Computed properties of Sr2SnSiO6 (P21)

This crystal was built from BaSiO3 (P212121) by replacing 50% of the Si by Ge in an ordered pattern, then replacing Ba by Sr, then replacing Ge by Sn.

Structure relaxed by r2SCAN in our DFT code. Also run on that structure: G0W0@HSE06 (VASP). Relaxed separately: PBEsol (our DFT code).

Computing times, on virtual CPUs of a shared AMD EPYC server
Method | k-points | One run
r2SCAN (our DFT code) | 5×4×2 | 1.8 min on 1 CPU
PBEsol (our DFT code) | 5×4×2 | 88 s on 1 CPU
r2SCAN+rVV10 (our DFT code) | 5×4×2 | 57 s on 1 CPU
HSEsol (VASP) | 3×2×1 | not given
HSE06 (our DFT code) | 3×2×1 | 46 s on 1 CPU
G0W0@HSE06 (VASP) | 2×2×1 | not given
evGW0@r2SCAN (VASP) | 2×2×1 | not given
G0W0+BSE (VASP) | 5×4×2 | not given
One run is the wall time to compute the 20-atom cell from scratch, at fixed geometry with those k-points, plus any analysis of its bands, orbitals and charges, which differs between methods. The time of a method with +BSE in its name includes its semilocal bands and screening, but not the run whose gap it borrows.

The G0W0@HSE06 gap is rough, as its basis and k-mesh aren't fully converged.

data_Sr2SnSiO6
_symmetry_space_group_name_H-M 'P21'
_symmetry_Int_Tables_number 4
_cell_length_a 4.175
_cell_length_b 12.97
_cell_length_c 5.68
_cell_angle_alpha 90
_cell_angle_beta 90.46
_cell_angle_gamma 90
loop_
_atom_site_label
_atom_site_fract_x
_atom_site_fract_y
_atom_site_fract_z
O1 0.9758 0.4329 0.2562
O2 0.4989 0.5408 0.2251
O3 0.9909 0.0845 0.1794
O4 0.5111 0.37 0.5291
O5 0.0037 0.6955 0.3718
O6 0.5043 0.3314 0.0625
Sn1 0.0187 0.5808 0.1602
Si1 0.5812 0.4125 0.2702
Sr1 0.0221 0.3728 0.7773
Sr2 0.4862 0.1788 0.3669

Property | Method and value
Band gap (eV) | r2SCAN gives 3.27, G0W0@HSE06 gives 5.55, PBEsol gives 2.67
Formation energy (eV/atom) | r2SCAN gives −2.732, PBEsol gives −2.578
Volume per atom (Å³) | r2SCAN gives 15.38, PBEsol gives 15.19
Mean static permittivity | r2SCAN gives 9.7, PBEsol gives 10.4

In r2SCAN the gap is indirect; the valence edge is mainly O p. The self-consistent evGW0@r2SCAN in the program VASP gives a band gap of 5.40 eV. The force field rigid-ion Morse has no result, as it relaxes the crystal to another structure. Excitons were added by the Bethe-Salpeter equation (G0W0+BSE, in VASP), on PBEsol bands moved rigidly to the gap of G0W0@HSE06. The equation's k-mesh and limited bands can put its refractive index 5% off, or 10% near the absorption edge. Too narrow a borrowed gap puts the excitons too low by as much, and an index too high. In G0W0+BSE, the mean refractive index at 589 nm is 1.78.

At 0 K, r2SCAN finds no imaginary vibration at the zone centre.